Relaxed structures: HfTaV2Ge2

One point defect at a time was put into HfTaV2Ge2: Hf-on-V antisite; Hf vacancy; Ta vacancy. The perfect cell has 24 atoms. Its lattice was held, and the atoms relaxed.

A neutral Hf-on-V antisite in HfTaV2Ge2 (P4mm), 24-atom cell, relaxed in r2SCAN:
{"group": "Imm2", "cell": {"a": 7.255, "b": 7.255, "c": 14.346}, "sites": [["Ge", "4c", 0.2412, 0.5, 0.4381], ["Ge", "4c", 0.2489, 0.5, 0.9384], ["Ge", "4d", 0, 0.2505, 0.6949], ["Ge", "4d", 0, 0.2568, 0.1951], ["Hf", "2a", 0, 0, 0.0655], ["Hf", "4c", 0.248, 0, 0.7508], ["Hf", "4c", 0.2494, 0, 0.2505], ["Ta", "4d", 0, 0.2477, 0.3848], ["Ta", "4d", 0, 0.2494, 0.8853], ["V", "2a", 0, 0, 0.5658], ["V", "2b", 0, 0.5, 0.0656], ["V", "2b", 0, 0.5, 0.5676], ["V", "8e", 0.2401, 0.2408, 0.5661]]}

A neutral Hf-on-V antisite in HfTaV2Ge2 (P4mm), 24-atom cell, relaxed in PBEsol:
{"group": "Imm2", "cell": {"a": 7.21, "b": 7.21, "c": 14.259}, "sites": [["Ge", "4c", 0.241, 0.5, 0.4379], ["Ge", "4c", 0.2488, 0.5, 0.9383], ["Ge", "4d", 0, 0.2507, 0.6952], ["Ge", "4d", 0, 0.2572, 0.1953], ["Hf", "2a", 0, 0, 0.0657], ["Hf", "4c", 0.2476, 0, 0.7504], ["Hf", "4c", 0.2493, 0, 0.2501], ["Ta", "4d", 0, 0.2472, 0.3849], ["Ta", "4d", 0, 0.2494, 0.8855], ["V", "2a", 0, 0, 0.566], ["V", "2b", 0, 0.5, 0.0656], ["V", "2b", 0, 0.5, 0.5676], ["V", "8e", 0.2402, 0.241, 0.5662]]}

A neutral Hf vacancy in HfTaV2Ge2 (P4mm), 24-atom cell, relaxed in r2SCAN:
{"group": "I4mm", "cell": {"a": 7.255, "c": 14.346}, "sites": [["Ge", "2a", 0, 0, 0.1807], ["Ge", "2a", 0, 0, 0.6898], ["Ge", "4b", 0, 0.5, 0.1894], ["Ge", "8c", 0.2388, 0.2388, 0.9452], ["Hf", "2a", 0, 0, 0.4961], ["Hf", "4b", 0, 0.5, 0.0006], ["Ta", "8c", 0.2471, 0.2471, 0.6378], ["V", "8d", 0, 0.2445, 0.3172], ["V", "8d", 0, 0.2505, 0.8143]]}

A neutral Hf vacancy in HfTaV2Ge2 (P4mm), 24-atom cell, relaxed in PBEsol:
{"group": "I4mm", "cell": {"a": 7.21, "c": 14.259}, "sites": [["Ge", "2a", 0, 0, 0.1801], ["Ge", "2a", 0, 0, 0.689], ["Ge", "4b", 0, 0.5, 0.1896], ["Ge", "8c", 0.2371, 0.2371, 0.9459], ["Hf", "2a", 0, 0, 0.4955], ["Hf", "4b", 0, 0.5, 0.0005], ["Ta", "8c", 0.2473, 0.2473, 0.6377], ["V", "8d", 0, 0.2443, 0.3174], ["V", "8d", 0, 0.2501, 0.8141]]}

A neutral Ta vacancy in HfTaV2Ge2 (P4mm), 24-atom cell, relaxed in r2SCAN:
{"group": "I4mm", "cell": {"a": 7.255, "c": 14.346}, "sites": [["Ge", "2a", 0, 0, 0.1935], ["Ge", "2a", 0, 0, 0.6928], ["Ge", "4b", 0, 0.5, 0.1941], ["Ge", "8c", 0.2414, 0.2414, 0.9379], ["Hf", "8c", 0.2494, 0.2494, 0.2497], ["Ta", "2a", 0, 0, 0.3921], ["Ta", "4b", 0, 0.5, 0.3868], ["V", "8d", 0, 0.2471, 0.5638], ["V", "8d", 0, 0.2514, 0.0683]]}

A neutral Ta vacancy in HfTaV2Ge2 (P4mm), 24-atom cell, relaxed in PBEsol:
{"group": "I4mm", "cell": {"a": 7.21, "c": 14.259}, "sites": [["Ge", "2a", 0, 0, 0.1944], ["Ge", "2a", 0, 0, 0.6937], ["Ge", "4b", 0, 0.5, 0.194], ["Ge", "8c", 0.2396, 0.2396, 0.9376], ["Hf", "8c", 0.2494, 0.2494, 0.2494], ["Ta", "2a", 0, 0, 0.3923], ["Ta", "4b", 0, 0.5, 0.3866], ["V", "8d", 0, 0.2465, 0.5637], ["V", "8d", 0, 0.2505, 0.0686]]}
